Crystal record: Hf3Zr (Cmmm)

This crystal was modelled from Sc3Zr (Cmmm) by replacing Sc by Hf.

How was it computed?
Structure relaxed by r2SCAN in our DFT code. Relaxed separately: PBEsol (our DFT code).

Computing times, on virtual CPUs of a shared AMD EPYC server
Method | k-points | One run
r2SCAN (our DFT code) | 8×8×12 | 69 s on 1 CPU
PBEsol (our DFT code) | 8×8×12 | 32 s on 1 CPU
mTASK (VASP) | 8×8×12 | not given
r2SCAN+rVV10 (VASP) | 8×8×12 | not given
HSE06 (our DFT code) | 7×7×10 | 3 min on 6 CPUs
HSEsol (our DFT code) | 7×7×10 | 3.2 min on 6 CPUs
One run is the wall time to compute the 4-atom cell from scratch, at fixed geometry with those k-points, plus any analysis of its bands, orbitals and charges, which differs between methods.

The plasma energy is the unscreened one, from the bands' slopes on the Fermi surface, which was sampled on a fine grid of its own, and not on the k-mesh. It is not the plasmon's energy, which is shifted by transitions between bands. Among metals that have been measured, Drude fits to optical data mostly come within 10% of such values for simple and noble metals. They are up to about 40% lower for transition metals and their compounds, and lower still for strongly correlated ones. The mean over directions is a root mean square. Spin-orbit coupling can matter with Hf: in tests on metals with 5d elements, it lowered the plasma energy by 5% typically and 17% at most. The resistivity is only the part that phonons cause in a perfect, ordered crystal, by the Boltzmann equation with harmonic phonons and no thermal expansion. In tests, half of 74 compounds measured 1.1 to 2 times r2SCAN's value, or 1.2 to 2.1 times PBEsol's, in part from their defects. A quarter measured more, carbides often several times as much, and a few about a third less than was computed. Spin-orbit coupling is left out, and can matter with Hf: in tests with Ta, W, Re, Ir and Pt, leaving it out put the resistivity 4 to 36% low. With a mean free path under about 3 nm a real metal's resistivity begins to saturate. That is left out, and may be why PBEsol puts titanium's and vanadium's about 25% high. Vanadium's is 60% high in r2SCAN, which makes its coupling too strong. The mean over directions is the inverse of the mean conductivity, and is near a polycrystal's value.

Where are the atoms?
data_Hf3Zr
_symmetry_space_group_name_H-M 'Cmmm'
_symmetry_Int_Tables_number 65
_cell_length_a 6.341
_cell_length_b 9.017
_cell_length_c 3.171
_cell_angle_alpha 90
_cell_angle_beta 90
_cell_angle_gamma 90
loop_
_atom_site_label
_atom_site_fract_x
_atom_site_fract_y
_atom_site_fract_z
Hf1 0 0 0
Hf2 0.25 0.25 0.5
Zr1 0 0.5 0

What does the calculation predict?
Formation energy (eV/atom): r2SCAN gives 0.083, PBEsol gives 0.062
Volume per atom (Å³): r2SCAN gives 22.66, PBEsol gives 21.72
Resistivity from phonons at 300 K (mean over directions), in μΩ cm: r2SCAN gives 34.0, PBEsol gives 30.3
Drude plasma energy (mean over directions), in eV: r2SCAN gives 5.88, PBEsol gives 6.46

It has no band gap in r2SCAN. It has none in HSE06 or HSEsol either.

What is known of its stability?
At 0 K, r2SCAN finds no imaginary vibration in a supercell of 64 atoms. In r2SCAN it is unstable against its elements.